Tetragonal Sn5As4P from first principles

The starting structure is a calculated one from the Alexandria database (agm006089984).

How was it computed?
We optimised the atoms and lattice with plane-wave r2SCAN in our DFT code, keeping the symmetry. For comparison we relaxed it with PBEsol (our DFT code) and the machine-learned potential PET-MAD-S 1.6.

Computing times, on virtual CPUs of a shared AMD EPYC server
Method | k-points | One run
r2SCAN (our DFT code) | 7×7×7 | 74 s on 1 CPU
r2SCAN (VASP) | 7×7×7 | not given
PBEsol (our DFT code) | 7×7×7 | 42 s on 1 CPU
r2SCAN+SOC (our DFT code) | 7×7×7 | 82 s on 2 CPUs
HSE06 (our DFT code) | 7×7×7 | 29 s on 16 CPUs
PET-MAD-S 1.6 | n/a | under 1 s on 1 CPU
One run is the wall time to compute the 10-atom cell from scratch, at fixed geometry with those k-points, plus any analysis of its bands, orbitals and charges, which differs between methods.

The formation energy's elemental references include orthorhombic P. The density of states is a broadened average over interpolated bands, and can be 20% or more from the value at the Fermi level itself.

Where are the atoms?
{"space_group": "I4/mmm (No. 139)", "abc_angstrom": [4.037, 4.037, 28.633], "angles": [90, 90, 90], "sites": [["P", "2b", 0, 0, 0.5], ["As", "4e", 0, 0, 0.0993], ["As", "4e", 0, 0, 0.3006], ["Sn", "2a", 0, 0, 0], ["Sn", "4e", 0, 0, 0.2004], ["Sn", "4e", 0, 0, 0.403]]}

What does the calculation predict?
Formation energy (eV/atom): r2SCAN gives −0.030, PBEsol gives −0.083, PET-MAD-S 1.6 gives −0.023
Volume per atom (Å³): r2SCAN gives 23.34, PBEsol gives 22.87, PET-MAD-S 1.6 gives 23.42
Bulk modulus (GPa): PBEsol gives 75, PET-MAD-S 1.6 gives 69
Density of states at E_F (states/eV per atom): r2SCAN gives 0.39, PBEsol gives 0.40
Highest phonon at Γ (cm⁻¹): PBEsol gives 222, PET-MAD-S 1.6 gives 217

It has no band gap in r2SCAN, and the states at the Fermi level are mainly Sn p, As p and Sn s. It has none in HSE06 either. With 10×10×10 k-points in place of 7×7×7, r2SCAN gives a density of states at E_F of 0.33 states/eV per atom.

What is known of its stability?
At 0 K, PBEsol finds no imaginary vibration at the zone centre, though PET-MAD-S 1.6 finds it unstable, with imaginary vibration at the zone centre (down to 57i cm⁻¹).